Relaxed structures: HfWO5

In HfWO5 at 2.5 GPa, every O atom was replaced by S or Se. Each began in the structure of HfWO5, and the atoms and the lattice relaxed at 2.5 GPa within its symmetry.

HfWO5 (Pmn21), at 2.5 GPa, relaxed in LDA (SIESTA):
{"group": "Pmn2_1", "cell": {"a": 3.787, "b": 3.848, "c": 13.077}, "sites": [["Hf", "2a", 0, 0.9944, 0.8519], ["O", "2a", 0, 0.0193, 0.671], ["O", "2a", 0, 0.471, 0.1504], ["O", "2a", 0, 0.4946, 0.8736], ["O", "2a", 0, 0.9842, 0.0108], ["O", "2a", 0, 0.9961, 0.297], ["W", "2a", 0, 0.9343, 0.1455]]}

HfWS5 (Pmn21), at 2.5 GPa, relaxed in PBE (VASP):
{"group": "Pmn2_1", "cell": {"a": 4.615, "b": 4.842, "c": 15.954}, "sites": [["Hf", "2a", 0, 0.9744, 0.8471], ["S", "2a", 0, 0.0048, 0.2964], ["S", "2a", 0, 0.4588, 0.1554], ["S", "2a", 0, 0.4804, 0.8689], ["S", "2a", 0, 0.9734, 0.0085], ["S", "2a", 0, 0.9836, 0.6807], ["W", "2a", 0, 0.8951, 0.1431]]}

HfWS5 (Pmn21), at 2.5 GPa, relaxed in LDA (SIESTA):
{"group": "Pmn2_1", "cell": {"a": 4.538, "b": 4.718, "c": 15.665}, "sites": [["Hf", "2a", 0, 0.9683, 0.8453], ["S", "2a", 0, 0.4345, 0.1584], ["S", "2a", 0, 0.4765, 0.8725], ["S", "2a", 0, 0.9496, 0.0053], ["S", "2a", 0, 0.9756, 0.2974], ["S", "2a", 0, 0.9915, 0.6793], ["W", "2a", 0, 0.8831, 0.1418]]}

HfWSe5 (Pmn21), at 2.5 GPa, relaxed in PBE (VASP):
{"group": "Pmn2_1", "cell": {"a": 4.861, "b": 5.066, "c": 16.679}, "sites": [["Hf", "2a", 0, 0.9733, 0.8461], ["Se", "2a", 0, 0.4446, 0.1592], ["Se", "2a", 0, 0.481, 0.8689], ["Se", "2a", 0, 0.9638, 0.0059], ["Se", "2a", 0, 0.9801, 0.6801], ["Se", "2a", 0, 0.989, 0.2974], ["W", "2a", 0, 0.8881, 0.1424]]}
